Relaxed structures: Cu2Al2SeS3

A uniaxial stress strained Cu2Al2SeS3 along [010]. Positive strain is tensile. Indices refer to the conventional cell of the ordered crystal (C2). On the tetragonal axes of the simpler crystal in which S and Se aren't told apart, [010] is of the type <100>. The atoms and the rest of the lattice relaxed, so that the only stress is the imposed one.

Cu2Al2SeS3 (C2), relaxed in SOGGA (VASP):
{"group": "C2", "cell": {"a": 11.804, "b": 5.313, "c": 5.307, "beta": 116.42}, "sites": [["Al", "4c", 0.1275, 0.3845, 0.3839], ["Cu", "4c", 0.1324, 0.8632, 0.8666], ["S", "2b", 0, 0.6268, 0.5], ["S", "4c", 0.2498, 0.6291, 0.2527], ["Se", "2a", 0, 0.1195, 0]]}

Cu2Al2SeS3 (C2), relaxed in r2SCAN+D3(BJ) (our DFT code):
{"group": "C2", "cell": {"a": 11.814, "b": 5.336, "c": 5.34, "beta": 116.56}, "sites": [["Al", "4c", 0.1274, 0.6341, 0.8838], ["Cu", "4c", 0.1322, 0.1135, 0.3675], ["S", "2a", 0, 0.8719, 0], ["S", "4c", 0.2499, 0.8789, 0.7579], ["Se", "2b", 0, 0.3752, 0.5]]}

Cu2Al2SeS3 (C2), relaxed in B3PW91 (VASP):
{"group": "C2", "cell": {"a": 11.902, "b": 5.411, "c": 5.424, "beta": 116.73}, "sites": [["Al", "4c", 0.1275, 0.6337, 0.8839], ["Cu", "4c", 0.1315, 0.1142, 0.3681], ["S", "2a", 0, 0.8662, 0], ["S", "4c", 0.2499, 0.8787, 0.7638], ["Se", "2b", 0, 0.3805, 0.5]]}

Cu2Al2SeS3 (C2), relaxed in LDA (CP2K):
{"group": "C2", "cell": {"a": 11.742, "b": 5.288, "c": 5.282, "beta": 116.46}, "sites": [["Al", "4c", 0.1275, 0.3844, 0.3839], ["Cu", "4c", 0.132, 0.8634, 0.8673], ["S", "2b", 0, 0.6261, 0.5], ["S", "4c", 0.2499, 0.6286, 0.2534], ["Se", "2a", 0, 0.1211, 0]]}

Cu2Al2SeS3 (C2), -1% uniaxial strain along [010], relaxed in HSE06 (our DFT code):
{"group": "C2", "cell": {"a": 11.93, "b": 5.352, "c": 5.439, "beta": 116.74}, "sites": [["Al", "4c", 0.1271, 0.6337, 0.8834], ["Cu", "4c", 0.132, 0.1142, 0.3686], ["S", "2a", 0, 0.8673, 0], ["S", "4c", 0.2498, 0.8789, 0.7639], ["Se", "2b", 0, 0.3792, 0.5]]}

Cu2Al2SeS3 (C2), -1% uniaxial strain along [010], relaxed in PBEsol (our DFT code):
{"group": "C2", "cell": {"a": 11.887, "b": 5.275, "c": 5.343, "beta": 116.45}, "sites": [["Al", "4c", 0.1272, 0.6345, 0.8837], ["Cu", "4c", 0.1324, 0.1132, 0.3672], ["S", "2a", 0, 0.8769, 0], ["S", "4c", 0.2499, 0.8788, 0.7534], ["Se", "2b", 0, 0.3699, 0.5]]}

Cu2Al2SeS3 (C2), -1% uniaxial strain along [010], relaxed in r2SCAN (our DFT code):
{"group": "C2", "cell": {"a": 11.916, "b": 5.312, "c": 5.389, "beta": 116.58}, "sites": [["Al", "4c", 0.1272, 0.6342, 0.8835], ["Cu", "4c", 0.1324, 0.1135, 0.3678], ["S", "2a", 0, 0.8718, 0], ["S", "4c", 0.2498, 0.8789, 0.7589], ["Se", "2b", 0, 0.3751, 0.5]]}

Cu2Al2SeS3 (C2), -1% uniaxial strain along [010], relaxed in SOGGA (VASP):
{"group": "C2", "cell": {"a": 11.852, "b": 5.26, "c": 5.327, "beta": 116.42}, "sites": [["Al", "4c", 0.1273, 0.6346, 0.8836], ["Cu", "4c", 0.1326, 0.1131, 0.3669], ["S", "2a", 0, 0.8774, 0], ["S", "4c", 0.2498, 0.8792, 0.753], ["Se", "2b", 0, 0.3688, 0.5]]}

Cu2Al2SeS3 (C2), -1% uniaxial strain along [010], relaxed in LDA (CP2K):
{"group": "C2", "cell": {"a": 11.789, "b": 5.236, "c": 5.301, "beta": 116.46}, "sites": [["Al", "4c", 0.1273, 0.6345, 0.8837], ["Cu", "4c", 0.1322, 0.1133, 0.3674], ["S", "2a", 0, 0.8766, 0], ["S", "4c", 0.2499, 0.8787, 0.7536], ["Se", "2b", 0, 0.3704, 0.5]]}

Cu2Al2SeS3 (C2), +1% uniaxial strain along [010], relaxed in HSE06 (our DFT code):
{"group": "C2", "cell": {"a": 11.839, "b": 5.46, "c": 5.403, "beta": 116.76}, "sites": [["Al", "4c", 0.1277, 0.3835, 0.384], ["Cu", "4c", 0.1312, 0.8644, 0.8677], ["S", "2b", 0, 0.6156, 0.5], ["S", "4c", 0.2498, 0.6288, 0.2634], ["Se", "2a", 0, 0.1309, 0]]}

Cu2Al2SeS3 (C2), +1% uniaxial strain along [010], relaxed in PBEsol (our DFT code):
{"group": "C2", "cell": {"a": 11.793, "b": 5.382, "c": 5.304, "beta": 116.44}, "sites": [["Al", "4c", 0.1278, 0.3844, 0.3841], ["Cu", "4c", 0.132, 0.8634, 0.8668], ["S", "2b", 0, 0.6258, 0.5], ["S", "4c", 0.2499, 0.6287, 0.253], ["Se", "2a", 0, 0.1214, 0]]}

Cu2Al2SeS3 (C2), +1% uniaxial strain along [010], relaxed in r2SCAN (our DFT code):
{"group": "C2", "cell": {"a": 11.825, "b": 5.419, "c": 5.351, "beta": 116.59}, "sites": [["Al", "4c", 0.1277, 0.384, 0.3841], ["Cu", "4c", 0.1318, 0.8636, 0.8671], ["S", "2b", 0, 0.6204, 0.5], ["S", "4c", 0.2499, 0.6288, 0.2585], ["Se", "2a", 0, 0.1267, 0]]}

Cu2Al2SeS3 (C2), +1% uniaxial strain along [010], relaxed in SOGGA (VASP):
{"group": "C2", "cell": {"a": 11.757, "b": 5.366, "c": 5.287, "beta": 116.42}, "sites": [["Al", "4c", 0.1278, 0.3844, 0.3841], ["Cu", "4c", 0.1322, 0.8633, 0.8663], ["S", "2b", 0, 0.6262, 0.5], ["S", "4c", 0.2499, 0.629, 0.2524], ["Se", "2a", 0, 0.1202, 0]]}

Cu2Al2SeS3 (C2), +1% uniaxial strain along [010], relaxed in LDA (CP2K):
{"group": "C2", "cell": {"a": 11.696, "b": 5.341, "c": 5.264, "beta": 116.46}, "sites": [["Al", "4c", 0.1278, 0.3843, 0.3841], ["Cu", "4c", 0.1318, 0.8635, 0.8671], ["S", "2b", 0, 0.6255, 0.5], ["S", "4c", 0.25, 0.6285, 0.2531], ["Se", "2a", 0, 0.1218, 0]]}

Cu2Al2SeS3 (C2), +2% uniaxial strain along [010], relaxed in HSE06 (our DFT code):
{"group": "C2", "cell": {"a": 11.794, "b": 5.515, "c": 5.386, "beta": 116.78}, "sites": [["Al", "4c", 0.1281, 0.3834, 0.3843], ["Cu", "4c", 0.1308, 0.8645, 0.8672], ["S", "2b", 0, 0.6148, 0.5], ["S", "4c", 0.2498, 0.6288, 0.2632], ["Se", "2a", 0, 0.1318, 0]]}

Cu2Al2SeS3 (C2), +2% uniaxial strain along [010], relaxed in PBEsol (our DFT code):
{"group": "C2", "cell": {"a": 11.747, "b": 5.435, "c": 5.286, "beta": 116.45}, "sites": [["Al", "4c", 0.128, 0.3843, 0.3844], ["Cu", "4c", 0.1318, 0.8635, 0.8666], ["S", "2b", 0, 0.6251, 0.5], ["S", "4c", 0.25, 0.6286, 0.2527], ["Se", "2a", 0, 0.1221, 0]]}

Cu2Al2SeS3 (C2), +2% uniaxial strain along [010], relaxed in r2SCAN (our DFT code):
{"group": "C2", "cell": {"a": 11.781, "b": 5.473, "c": 5.333, "beta": 116.59}, "sites": [["Al", "4c", 0.1281, 0.3839, 0.3844], ["Cu", "4c", 0.1315, 0.8638, 0.8667], ["S", "2b", 0, 0.6197, 0.5], ["S", "4c", 0.2499, 0.6287, 0.2582], ["Se", "2a", 0, 0.1275, 0]]}

Cu2Al2SeS3 (C2), +2% uniaxial strain along [010], relaxed in SOGGA (VASP):
{"group": "C2", "cell": {"a": 11.71, "b": 5.419, "c": 5.268, "beta": 116.42}, "sites": [["Al", "4c", 0.1281, 0.3843, 0.3844], ["Cu", "4c", 0.1319, 0.8634, 0.8661], ["S", "2b", 0, 0.6255, 0.5], ["S", "4c", 0.2499, 0.629, 0.2522], ["Se", "2a", 0, 0.121, 0]]}

Cu2Al2SeS3 (C2), +2% uniaxial strain along [010], relaxed in r2SCAN+D3(BJ) (our DFT code):
{"group": "C2", "cell": {"a": 11.723, "b": 5.442, "c": 5.303, "beta": 116.57}, "sites": [["Al", "4c", 0.1281, 0.3839, 0.3844], ["Cu", "4c", 0.1316, 0.8638, 0.8667], ["S", "2b", 0, 0.6204, 0.5], ["S", "4c", 0.2499, 0.6288, 0.2574], ["Se", "2a", 0, 0.1267, 0]]}

Cu2Al2SeS3 (C2), +2% uniaxial strain along [010], relaxed in B3PW91 (VASP):
{"group": "C2", "cell": {"a": 11.814, "b": 5.519, "c": 5.389, "beta": 116.75}, "sites": [["Al", "4c", 0.1281, 0.3836, 0.3846], ["Cu", "4c", 0.1307, 0.8643, 0.8673], ["S", "2b", 0, 0.6146, 0.5], ["S", "4c", 0.2499, 0.6286, 0.2634], ["Se", "2a", 0, 0.1323, 0]]}

Cu2Al2SeS3 (C2), +2% uniaxial strain along [010], relaxed in LDA (CP2K):
{"group": "C2", "cell": {"a": 11.651, "b": 5.394, "c": 5.245, "beta": 116.46}, "sites": [["Al", "4c", 0.128, 0.3842, 0.3844], ["Cu", "4c", 0.1316, 0.8636, 0.8668], ["S", "2b", 0, 0.6249, 0.5], ["S", "4c", 0.25, 0.6285, 0.2529], ["Se", "2a", 0, 0.1225, 0]]}

Cu2Al2SeS3 (C2), +2% uniaxial strain along [010], other dimensions held, relaxed in HSE06 (our DFT code):
{"group": "C2", "cell": {"a": 11.884, "b": 5.515, "c": 5.421, "beta": 116.75}, "sites": [["Al", "4c", 0.1279, 0.3835, 0.3842], ["Cu", "4c", 0.1309, 0.8645, 0.8675], ["S", "2b", 0, 0.6142, 0.5], ["S", "4c", 0.2499, 0.6287, 0.2644], ["Se", "2a", 0, 0.1325, 0]]}

Cu2Al2SeS3 (C2), +2% uniaxial strain along [010], other dimensions held, relaxed in PBEsol (our DFT code):
{"group": "C2", "cell": {"a": 11.839, "b": 5.435, "c": 5.324, "beta": 116.44}, "sites": [["Al", "4c", 0.1279, 0.3843, 0.3844], ["Cu", "4c", 0.1318, 0.8634, 0.8668], ["S", "2b", 0, 0.625, 0.5], ["S", "4c", 0.25, 0.6285, 0.2534], ["Se", "2a", 0, 0.1225, 0]]}

Cu2Al2SeS3 (C2), +2% uniaxial strain along [010], other dimensions held, relaxed in r2SCAN (our DFT code):
{"group": "C2", "cell": {"a": 11.871, "b": 5.473, "c": 5.37, "beta": 116.58}, "sites": [["Al", "4c", 0.1279, 0.384, 0.3843], ["Cu", "4c", 0.1316, 0.8637, 0.8671], ["S", "2b", 0, 0.6194, 0.5], ["S", "4c", 0.2499, 0.6286, 0.2592], ["Se", "2a", 0, 0.1281, 0]]}

Cu2Al2SeS3 (C2), +2% uniaxial strain along [010], other dimensions held, relaxed in SOGGA (VASP):
{"group": "C2", "cell": {"a": 11.804, "b": 5.419, "c": 5.307, "beta": 116.42}, "sites": [["Al", "4c", 0.1279, 0.3844, 0.3844], ["Cu", "4c", 0.132, 0.8634, 0.8664], ["S", "2b", 0, 0.6254, 0.5], ["S", "4c", 0.2499, 0.6288, 0.2529], ["Se", "2a", 0, 0.1214, 0]]}

Cu2Al2SeS3 (C2), +2% uniaxial strain along [010], other dimensions held, relaxed in LDA (CP2K):
{"group": "C2", "cell": {"a": 11.742, "b": 5.394, "c": 5.283, "beta": 116.46}, "sites": [["Al", "4c", 0.1279, 0.3843, 0.3843], ["Cu", "4c", 0.1317, 0.8636, 0.8671], ["S", "2b", 0, 0.6249, 0.5], ["S", "4c", 0.25, 0.6283, 0.2535], ["Se", "2a", 0, 0.1227, 0]]}
